Relaxed structures: TaS2

A uniaxial stress strained TaS2 along [11-20]. Positive strain is tensile. The atoms and the rest of the lattice relaxed, so that the only stress is the imposed one.

TaS2 (R-3m), relaxed in r2SCAN+D3(BJ) (VASP):
{"group": "R-3m", "cell": {"a": 3.363, "c": 18.119}, "sites": [["S", "6c", 0, 0, 0.2495], ["Ta", "3a", 0, 0, 0]]}

TaS2 (R-3m), relaxed in LDA (GPAW):
{"group": "R-3m", "cell": {"a": 3.291, "c": 17.75}, "sites": [["S", "6c", 0, 0, 0.2469], ["Ta", "3a", 0, 0, 0]]}

TaS2 (R-3m), relaxed in BEEF-vdW (VASP):
{"group": "R-3m", "cell": {"a": 3.382, "c": 19.362}, "sites": [["S", "6c", 0, 0, 0.254], ["Ta", "3a", 0, 0, 0]]}

TaS2 (R-3m), -1% uniaxial strain along [11-20], relaxed in r2SCAN+D3(BJ) (VASP):
{"group": "C2/m", "cell": {"a": 5.84, "b": 3.33, "c": 6.355, "beta": 107.87}, "sites": [["S", "4i", 0.2478, 0, 0.7481], ["Ta", "2a", 0, 0, 0]]}

TaS2 (R-3m), -1% uniaxial strain along [11-20], relaxed in rev-vdW-DF2 (VASP):
{"group": "C2/m", "cell": {"a": 5.812, "b": 3.315, "c": 6.361, "beta": 107.77}, "sites": [["S", "4i", 0.2465, 0, 0.7441], ["Ta", "2a", 0, 0, 0]]}

TaS2 (R-3m), -1% uniaxial strain along [11-20], relaxed in LDA (GPAW):
{"group": "C2/m", "cell": {"a": 5.711, "b": 3.258, "c": 6.223, "beta": 107.76}, "sites": [["S", "4i", 0.2456, 0, 0.74], ["Ta", "2a", 0, 0, 0]]}

TaS2 (R-3m), -1% uniaxial strain along [11-20], relaxed in BEEF-vdW (VASP):
{"group": "C2/m", "cell": {"a": 5.872, "b": 3.348, "c": 6.757, "beta": 106.97}, "sites": [["S", "4i", 0.2481, 0.5, 0.2384], ["Ta", "2a", 0, 0, 0]]}

TaS2 (R-3m), -2% uniaxial strain along [11-20], relaxed in r2SCAN+D3(BJ) (VASP):
{"group": "C2/m", "cell": {"a": 5.857, "b": 3.296, "c": 6.365, "beta": 107.92}, "sites": [["S", "4i", 0.2462, 0, 0.7476], ["Ta", "2a", 0, 0, 0]]}

TaS2 (R-3m), -2% uniaxial strain along [11-20], relaxed in rev-vdW-DF2 (VASP):
{"group": "C2/m", "cell": {"a": 5.824, "b": 3.282, "c": 6.372, "beta": 107.77}, "sites": [["S", "4i", 0.245, 0, 0.7435], ["Ta", "2a", 0, 0, 0]]}

TaS2 (R-3m), -2% uniaxial strain along [11-20], relaxed in LDA (GPAW):
{"group": "C2/m", "cell": {"a": 5.721, "b": 3.225, "c": 6.231, "beta": 107.7}, "sites": [["S", "4i", 0.2444, 0, 0.7395], ["Ta", "2a", 0, 0, 0]]}

TaS2 (R-3m), -2% uniaxial strain along [11-20], relaxed in BEEF-vdW (VASP):
{"group": "C2/m", "cell": {"a": 5.887, "b": 3.315, "c": 6.768, "beta": 107.01}, "sites": [["S", "4i", 0.2497, 0.5, 0.2388], ["Ta", "2a", 0, 0, 0]]}

TaS2 (R-3m), -3% uniaxial strain along [11-20], relaxed in r2SCAN+D3(BJ) (VASP):
{"group": "C2/m", "cell": {"a": 5.873, "b": 3.262, "c": 6.373, "beta": 107.95}, "sites": [["S", "4i", 0.2446, 0, 0.7471], ["Ta", "2a", 0, 0, 0]]}

TaS2 (R-3m), -3% uniaxial strain along [11-20], relaxed in rev-vdW-DF2 (VASP):
{"group": "C2/m", "cell": {"a": 5.837, "b": 3.249, "c": 6.382, "beta": 107.76}, "sites": [["S", "4i", 0.2436, 0, 0.743], ["Ta", "2a", 0, 0, 0]]}

TaS2 (R-3m), -3% uniaxial strain along [11-20], relaxed in LDA (GPAW):
{"group": "C2/m", "cell": {"a": 5.733, "b": 3.192, "c": 6.237, "beta": 107.61}, "sites": [["S", "4i", 0.2433, 0, 0.7389], ["Ta", "2a", 0, 0, 0]]}

TaS2 (R-3m), -3% uniaxial strain along [11-20], relaxed in BEEF-vdW (VASP):
{"group": "C2/m", "cell": {"a": 5.903, "b": 3.281, "c": 6.781, "beta": 107.12}, "sites": [["S", "4i", 0.2483, 0, 0.7607], ["Ta", "2a", 0, 0, 0]]}

TaS2 (R-3m), -3% uniaxial strain along [11-20], other dimensions held, relaxed in r2SCAN+D3(BJ) (VASP):
{"group": "C2/m", "cell": {"a": 5.825, "b": 3.262, "c": 6.344, "beta": 107.82}, "sites": [["S", "4i", 0.2451, 0, 0.7452], ["Ta", "2a", 0, 0, 0]]}

TaS2 (R-3m), -3% uniaxial strain along [11-20], other dimensions held, relaxed in rev-vdW-DF2 (VASP):
{"group": "C2/m", "cell": {"a": 5.801, "b": 3.249, "c": 6.349, "beta": 107.73}, "sites": [["S", "4i", 0.2437, 0, 0.7411], ["Ta", "2a", 0, 0, 0]]}

TaS2 (R-3m), -3% uniaxial strain along [11-20], other dimensions held, relaxed in LDA (GPAW):
{"group": "C2/m", "cell": {"a": 5.7, "b": 3.192, "c": 6.214, "beta": 107.81}, "sites": [["S", "4i", 0.2423, 0, 0.737], ["Ta", "2a", 0, 0, 0]]}

TaS2 (R-3m), -3% uniaxial strain along [11-20], other dimensions held, relaxed in BEEF-vdW (VASP):
{"group": "C2/m", "cell": {"a": 5.858, "b": 3.281, "c": 6.743, "beta": 106.83}, "sites": [["S", "4i", 0.2497, 0, 0.7588], ["Ta", "2a", 0, 0, 0]]}
